Relaxed structures: B2NP

In B2NP, every B atom was replaced by Al or Ga. Each began in the structure of B2NP, and the atoms and the lattice relaxed within its symmetry.

B2NP (Pmn21), relaxed in WC (GPAW):
{"group": "Pmn2_1", "cell": {"a": 2.866, "b": 5.062, "c": 4.72}, "sites": [["B", "2a", 0, 0.0643, 0.5255], ["B", "2a", 0, 0.3609, 0.9743], ["N", "2a", 0, 0.0626, 0.8815], ["P", "2a", 0, 0.4237, 0.3687]]}

B2NP (Pmn21), relaxed in SOGGA11 (VASP):
{"group": "Pmn2_1", "cell": {"a": 2.855, "b": 5.038, "c": 4.71}, "sites": [["B", "2a", 0, 0.0631, 0.5266], ["B", "2a", 0, 0.3596, 0.9738], ["N", "2a", 0, 0.0613, 0.8815], ["P", "2a", 0, 0.4239, 0.3681]]}

B2NP (Pmn21), relaxed in sX-LDA (VASP):
{"group": "Pmn2_1", "cell": {"a": 2.842, "b": 5.018, "c": 4.677}, "sites": [["B", "2a", 0, 0.0643, 0.526], ["B", "2a", 0, 0.3606, 0.9738], ["N", "2a", 0, 0.0625, 0.8819], ["P", "2a", 0, 0.4243, 0.3683]]}

Al2NP (Pmn21), relaxed in r2SCAN (VASP):
{"group": "Pmn2_1", "cell": {"a": 3.424, "b": 6.171, "c": 5.534}, "sites": [["Al", "2a", 0, 0.0457, 0.5327], ["Al", "2a", 0, 0.3717, 0.9575], ["N", "2a", 0, 0.0688, 0.8866], ["P", "2a", 0, 0.3963, 0.3732]]}

Al2NP (Pmn21), relaxed in WC (GPAW):
{"group": "Pmn2_1", "cell": {"a": 3.425, "b": 6.199, "c": 5.515}, "sites": [["Al", "2a", 0, 0.0431, 0.5339], ["Al", "2a", 0, 0.3721, 0.9541], ["N", "2a", 0, 0.0681, 0.8878], ["P", "2a", 0, 0.3938, 0.3742]]}

Al2NP (Pmn21), relaxed in SOGGA11 (VASP):
{"group": "Pmn2_1", "cell": {"a": 3.412, "b": 6.199, "c": 5.485}, "sites": [["Al", "2a", 0, 0.0397, 0.5367], ["Al", "2a", 0, 0.3708, 0.9497], ["N", "2a", 0, 0.0678, 0.8896], ["P", "2a", 0, 0.3915, 0.374]]}

Al2NP (Pmn21), relaxed in HSE06 (VASP):
{"group": "Pmn2_1", "cell": {"a": 3.418, "b": 6.174, "c": 5.519}, "sites": [["Al", "2a", 0, 0.045, 0.5333], ["Al", "2a", 0, 0.3715, 0.9562], ["N", "2a", 0, 0.0687, 0.887], ["P", "2a", 0, 0.3958, 0.3734]]}

Al2NP (Pmn21), relaxed in sX-LDA (VASP):
{"group": "Pmn2_1", "cell": {"a": 3.375, "b": 6.114, "c": 5.441}, "sites": [["Al", "2a", 0, 0.044, 0.5343], ["Al", "2a", 0, 0.3697, 0.9543], ["N", "2a", 0, 0.0677, 0.8876], ["P", "2a", 0, 0.3955, 0.3739]]}

Ga2NP (Pmn21), relaxed in r2SCAN (VASP):
{"group": "Pmn2_1", "cell": {"a": 3.496, "b": 6.159, "c": 5.725}, "sites": [["Ga", "2a", 0, 0.056, 0.5284], ["Ga", "2a", 0, 0.3761, 0.9699], ["N", "2a", 0, 0.0672, 0.8833], ["P", "2a", 0, 0.4056, 0.3684]]}

Ga2NP (Pmn21), relaxed in WC (GPAW):
{"group": "Pmn2_1", "cell": {"a": 3.512, "b": 6.223, "c": 5.746}, "sites": [["Ga", "2a", 0, 0.0542, 0.5292], ["Ga", "2a", 0, 0.3754, 0.9677], ["N", "2a", 0, 0.0651, 0.8839], ["P", "2a", 0, 0.4034, 0.3692]]}

Ga2NP (Pmn21), relaxed in SOGGA11 (VASP):
{"group": "Pmn2_1", "cell": {"a": 3.482, "b": 6.202, "c": 5.695}, "sites": [["Ga", "2a", 0, 0.0512, 0.5314], ["Ga", "2a", 0, 0.3705, 0.9641], ["N", "2a", 0, 0.0628, 0.8846], ["P", "2a", 0, 0.4026, 0.3698]]}

Ga2NP (Pmn21), relaxed in HSE06 (VASP):
{"group": "Pmn2_1", "cell": {"a": 3.498, "b": 6.153, "c": 5.7}, "sites": [["Ga", "2a", 0, 0.0556, 0.5293], ["Ga", "2a", 0, 0.3766, 0.9678], ["N", "2a", 0, 0.0675, 0.884], ["P", "2a", 0, 0.405, 0.3689]]}

Ga2NP (Pmn21), relaxed in sX-LDA (VASP):
{"group": "Pmn2_1", "cell": {"a": 3.463, "b": 6.144, "c": 5.659}, "sites": [["Ga", "2a", 0, 0.0538, 0.53], ["Ga", "2a", 0, 0.3739, 0.9667], ["N", "2a", 0, 0.0664, 0.8841], ["P", "2a", 0, 0.4038, 0.3692]]}
